Crystal record: Dy3Mn2B3C3 (P63/m)

The starting structure is that of Tb3Mn2C6 (P63/m), with Tb replaced by Dy, and the C on one of its sites replaced by B.

Method
VASP relaxed the atoms and the lattice in PBE, with PBE PAW potentials (B, C, Mn_pv, Dy_3), a 520 eV cutoff, Gaussian smearing of 0.1 eV and 4×4×6 k-points along the computed cell's own vectors. The spins are collinear and spin–orbit coupling is left out, so no moment has an orbital part. An atom's moment is the part within a sphere round it, so the atoms' moments needn't add up to the cell's. In a test, such moments on V to Ni lay typically 0.2 to 0.4 μB from measured ordered moments. In a test, a search of spin orders like the one below ended with antiparallel spins for three in four known antiferromagnets, and with parallel ones for seven in eight ferromagnets.

Computing times, on virtual CPUs of a shared Intel Xeon server
Method | k-points | Work | Runs | Total CPU time
PBE (VASP) | 4×4×6 | 1 cell of 22 atoms, relaxed | 3 | 2.7 h
A total includes any relaxation, mostly from another method's geometry, and further runs for band edges, spin states, other properties or references, whose cells and meshes can differ.

The 4f electrons of Dy are frozen in the core, as in Dy³⁺, so no computed moment includes theirs. By Hund's rules the free ion has 10 μB, from spin and orbit together, and a crystal's field can lower that. The PBE formation energy is against the pure elements, each relaxed by the same method, and has no fitted corrections. In a test on known compounds, such values lay typically 0.05 eV per atom from measured enthalpies, and over 0.18 in one case of ten. It doesn't show whether the crystal is stable against other compounds.

Results
Property | Method and value
Net spin moment of the 22-atom cell, without the 4f electrons of Dy | PBE gives 2.75 μB
Formation energy | PBE gives −0.401 eV/atom
Volume | PBE gives 13.26 Å³ per atom

In PBE the state given has parallel spins, and no gap or one of under 0.1 eV. Its spins started with sizes of 4 μB on Mn. The crystal was first relaxed from a start with parallel spins, and one other pattern of signs was then tried at that geometry. The first state is the one given. The other had no atom with a moment of 0.1 μB or more, with a net moment of 0.00 μB for this cell, and lay 108 meV per atom of Mn above it. An order that wasn't tried may lie lower. The relaxation kept the symmetry of the atoms and their starting spins. Any distortions of under 0.02 Å were then averaged out.

Structure
The crystal is hexagonal (P63/m). Its 22-atom cell in POSCAR format:
Dy3Mn2B3C3
1.0
8.2736 0 0
-4.1368 7.1651 0
0 0 4.922
B C Mn Dy
6 6 4 6
Direct
0.7759 0.8147 0.25
0.9612 0.7759 0.75
0.8147 0.0388 0.75
0.1853 0.9612 0.25
0.0388 0.2241 0.25
0.2241 0.1853 0.75
0.568 0.7053 0.25
0.8626 0.568 0.75
0.7053 0.1374 0.75
0.2947 0.8626 0.25
0.432 0.2947 0.75
0.1374 0.432 0.25
0 0 0
0 0 0.5
0.3333 0.6667 0.25
0.6667 0.3333 0.75
0.6717 0.0541 0.25
0.6176 0.6717 0.75
0.0541 0.3824 0.75
0.9459 0.6176 0.25
0.3824 0.3283 0.25
0.3283 0.9459 0.75

Spin moments in μB, without the 4f electrons of Dy, in the same order of atoms:
PBE: −0.03 −0.03 −0.03 −0.03 −0.03 −0.03 0.00 0.00 0.00 0.00 0.00 0.00 1.29 1.29 0.20 0.20 −0.02 −0.02 −0.02 −0.02 −0.02 −0.02